Relaxed structures: Ge2BiGaS5

Hydrostatic pressure was applied to Ge2BiGaS5. The atoms and the lattice relaxed at each pressure.

Ge2BiGaS5 (P3m1), unstable to distortion according to a learned potential, relaxed in r2SCAN+rVV10 (VASP):
{"group": "P3m1", "cell": {"a": 3.777, "c": 15.32}, "sites": [["Bi", "1a", 0, 0, 0.6776], ["Ga", "1a", 0, 0, 0.3165], ["Ge", "1b", "1/3", "2/3", 0.9075], ["Ge", "1c", "2/3", "1/3", 0.1107], ["S", "1a", 0, 0, 0.0101], ["S", "1b", "1/3", "2/3", 0.2088], ["S", "1b", "1/3", "2/3", 0.576], ["S", "1c", "2/3", "1/3", 0.3844], ["S", "1c", "2/3", "1/3", 0.8084]]}

Ge2BiGaS5 (P3m1), at 1.5 GPa, relaxed in rev-vdW-DF2 (VASP):
{"group": "P3m1", "cell": {"a": 3.775, "c": 14.989}, "sites": [["Bi", "1a", 0, 0, 0.6709], ["Ga", "1a", 0, 0, 0.3224], ["Ge", "1b", "1/3", "2/3", 0.9053], ["Ge", "1c", "2/3", "1/3", 0.1129], ["S", "1a", 0, 0, 0.0106], ["S", "1b", "1/3", "2/3", 0.2135], ["S", "1b", "1/3", "2/3", 0.5661], ["S", "1c", "2/3", "1/3", 0.3936], ["S", "1c", "2/3", "1/3", 0.8047]]}

Ge2BiGaS5 (P3m1), at 1.5 GPa, relaxed in LDA (GPAW):
{"group": "P3m1", "cell": {"a": 3.71, "c": 14.578}, "sites": [["Bi", "1a", 0, 0, 0.6689], ["Ga", "1a", 0, 0, 0.3223], ["Ge", "1b", "1/3", "2/3", 0.9058], ["Ge", "1c", "2/3", "1/3", 0.1133], ["S", "1a", 0, 0, 0.0117], ["S", "1b", "1/3", "2/3", 0.2141], ["S", "1b", "1/3", "2/3", 0.5617], ["S", "1c", "2/3", "1/3", 0.3962], ["S", "1c", "2/3", "1/3", 0.8059]]}

Ge2BiGaS5 (P3m1), at 3 GPa, relaxed in rev-vdW-DF2 (VASP):
{"group": "P3m1", "cell": {"a": 3.752, "c": 14.793}, "sites": [["Bi", "1a", 0, 0, 0.6685], ["Ga", "1a", 0, 0, 0.3241], ["Ge", "1b", "1/3", "2/3", 0.9049], ["Ge", "1c", "2/3", "1/3", 0.1136], ["S", "1a", 0, 0, 0.011], ["S", "1b", "1/3", "2/3", 0.2152], ["S", "1b", "1/3", "2/3", 0.5621], ["S", "1c", "2/3", "1/3", 0.3965], ["S", "1c", "2/3", "1/3", 0.804]]}

Ge2BiGaS5 (P3m1), at 3 GPa, relaxed in LDA (GPAW):
{"group": "P3m1", "cell": {"a": 3.688, "c": 14.426}, "sites": [["Bi", "1a", 0, 0, 0.6668], ["Ga", "1a", 0, 0, 0.3238], ["Ge", "1b", "1/3", "2/3", 0.9056], ["Ge", "1c", "2/3", "1/3", 0.1141], ["S", "1a", 0, 0, 0.012], ["S", "1b", "1/3", "2/3", 0.2156], ["S", "1b", "1/3", "2/3", 0.5579], ["S", "1c", "2/3", "1/3", 0.399], ["S", "1c", "2/3", "1/3", 0.8052]]}

Ge2BiGaS5 (P3m1), at 6 GPa, relaxed in rev-vdW-DF2 (VASP):
{"group": "P3m1", "cell": {"a": 3.71, "c": 14.513}, "sites": [["Bi", "1a", 0, 0, 0.6657], ["Ga", "1a", 0, 0, 0.3258], ["Ge", "1b", "1/3", "2/3", 0.9047], ["Ge", "1c", "2/3", "1/3", 0.1146], ["S", "1a", 0, 0, 0.0118], ["S", "1b", "1/3", "2/3", 0.2171], ["S", "1b", "1/3", "2/3", 0.5568], ["S", "1c", "2/3", "1/3", 0.4001], ["S", "1c", "2/3", "1/3", 0.8035]]}

Ge2BiGaS5 (P3m1), at 6 GPa, relaxed in LDA (GPAW):
{"group": "P3m1", "cell": {"a": 3.652, "c": 14.188}, "sites": [["Bi", "1a", 0, 0, 0.6644], ["Ga", "1a", 0, 0, 0.3252], ["Ge", "1b", "1/3", "2/3", 0.9055], ["Ge", "1c", "2/3", "1/3", 0.1149], ["S", "1a", 0, 0, 0.0126], ["S", "1b", "1/3", "2/3", 0.2172], ["S", "1b", "1/3", "2/3", 0.5531], ["S", "1c", "2/3", "1/3", 0.4023], ["S", "1c", "2/3", "1/3", 0.8049]]}

Ge2BiGaS5 (P3m1), at 6 GPa, relaxed in r2SCAN+rVV10 (VASP):
{"group": "P3m1", "cell": {"a": 3.692, "c": 14.573}, "sites": [["Bi", "1a", 0, 0, 0.6682], ["Ga", "1a", 0, 0, 0.3239], ["Ge", "1b", "1/3", "2/3", 0.9059], ["Ge", "1c", "2/3", "1/3", 0.1138], ["S", "1a", 0, 0, 0.0115], ["S", "1b", "1/3", "2/3", 0.215], ["S", "1b", "1/3", "2/3", 0.5604], ["S", "1c", "2/3", "1/3", 0.3962], ["S", "1c", "2/3", "1/3", 0.8051]]}
